Relaxed structures: SrPd4Ag

In SrPd4Ag, every Pd atom was replaced by Cu or Au. Each began in the structure of SrPd4Ag, and the atoms and the lattice relaxed within its symmetry.

SrPd4Ag (F-43m), relaxed in BLYP (Quantum ESPRESSO):
{"group": "F-43m", "cell": {"a": 7.855}, "sites": [["Ag", "4c", 0.25, 0.25, 0.25], ["Pd", "16e", 0.1246, 0.1246, 0.6246], ["Sr", "4a", 0, 0, 0]]}

SrPd4Ag (F-43m), relaxed in revTPSS (VASP):
{"group": "F-43m", "cell": {"a": 7.561}, "sites": [["Ag", "4c", 0.25, 0.25, 0.25], ["Pd", "16e", 0.1245, 0.1245, 0.6245], ["Sr", "4a", 0, 0, 0]]}

SrCu4Ag (F-43m), relaxed in PBEsol (our DFT code):
{"group": "F-43m", "cell": {"a": 7.196}, "sites": [["Ag", "4c", 0.25, 0.25, 0.25], ["Cu", "16e", 0.1235, 0.1235, 0.6234], ["Sr", "4a", 0, 0, 0]]}

SrCu4Ag (F-43m), relaxed in BLYP (Quantum ESPRESSO):
{"group": "F-43m", "cell": {"a": 7.511}, "sites": [["Ag", "4c", 0.25, 0.25, 0.25], ["Cu", "16e", 0.1232, 0.1232, 0.6232], ["Sr", "4a", 0, 0, 0]]}

SrCu4Ag (F-43m), relaxed in revTPSS (VASP):
{"group": "F-43m", "cell": {"a": 7.193}, "sites": [["Ag", "4c", 0.25, 0.25, 0.25], ["Cu", "16e", 0.1235, 0.1235, 0.6235], ["Sr", "4a", 0, 0, 0]]}

SrAu4Ag (F-43m), relaxed in PBEsol (our DFT code):
{"group": "F-43m", "cell": {"a": 7.823}, "sites": [["Ag", "4c", 0.25, 0.25, 0.25], ["Au", "16e", 0.1244, 0.1244, 0.6244], ["Sr", "4a", 0, 0, 0]]}

SrAu4Ag (F-43m), relaxed in BLYP (Quantum ESPRESSO):
{"group": "F-43m", "cell": {"a": 8.184}, "sites": [["Ag", "4c", 0.25, 0.25, 0.25], ["Au", "16e", 0.1244, 0.1244, 0.6244], ["Sr", "4a", 0, 0, 0]]}

SrAu4Ag (F-43m), relaxed in revTPSS (VASP):
{"group": "F-43m", "cell": {"a": 7.839}, "sites": [["Ag", "4c", 0.25, 0.25, 0.25], ["Au", "16e", 0.1244, 0.1244, 0.6244], ["Sr", "4a", 0, 0, 0]]}

SrCu4Ag (F-43m), held on the lattice of SrPd4Ag, relaxed in r2SCAN (our DFT code):
{"group": "F-43m", "cell": {"a": 7.619}, "sites": [["Ag", "4c", 0.25, 0.25, 0.25], ["Cu", "16e", 0.122, 0.122, 0.622], ["Sr", "4a", 0, 0, 0]]}

SrCu4Ag (F-43m), held on the lattice of SrPd4Ag, relaxed in PBEsol (our DFT code):
{"group": "F-43m", "cell": {"a": 7.543}, "sites": [["Ag", "4c", 0.25, 0.25, 0.25], ["Cu", "16e", 0.1225, 0.1225, 0.6225], ["Sr", "4a", 0, 0, 0]]}

SrCu4Ag (F-43m), held on the lattice of SrPd4Ag, relaxed in BLYP (Quantum ESPRESSO):
{"group": "F-43m", "cell": {"a": 7.855}, "sites": [["Ag", "4c", 0.25, 0.25, 0.25], ["Cu", "16e", 0.122, 0.122, 0.622], ["Sr", "4a", 0, 0, 0]]}

SrCu4Ag (F-43m), held on the lattice of SrPd4Ag, relaxed in revTPSS (VASP):
{"group": "F-43m", "cell": {"a": 7.561}, "sites": [["Ag", "4c", 0.25, 0.25, 0.25], ["Cu", "16e", 0.1226, 0.1226, 0.6226], ["Sr", "4a", 0, 0, 0]]}
